Relaxed structures: CaTeO3

In CaTeO3, every Te atom was replaced by S, Se or W. Each began in the structure of CaTeO3, and the atoms and the lattice relaxed within its symmetry.

CaTeO3 (P21/c), relaxed in PBEsol (VASP):
{"group": "P2_1/c", "cell": {"a": 6.433, "b": 6.908, "c": 8.384, "beta": 126.27}, "sites": [["Ca", "4e", 0.1339, 0.1206, 0.3696], ["O", "4e", 0.0714, 0.6824, 0.9725], ["O", "4e", 0.219, 0.036, 0.9227], ["O", "4e", 0.4059, 0.5828, 0.8267], ["Te", "4e", 0.381, 0.6722, 0.6021]]}

CaSeO3 (P21/c), relaxed in PBEsol (VASP):
{"group": "P2_1/c", "cell": {"a": 6.365, "b": 6.771, "c": 8.093, "beta": 126.45}, "sites": [["Ca", "4e", 0.1491, 0.1265, 0.3752], ["O", "4e", 0.0816, 0.6876, 0.9779], ["O", "4e", 0.2139, 0.0299, 0.9245], ["O", "4e", 0.4032, 0.58, 0.814], ["Se", "4e", 0.3571, 0.6632, 0.5938]]}
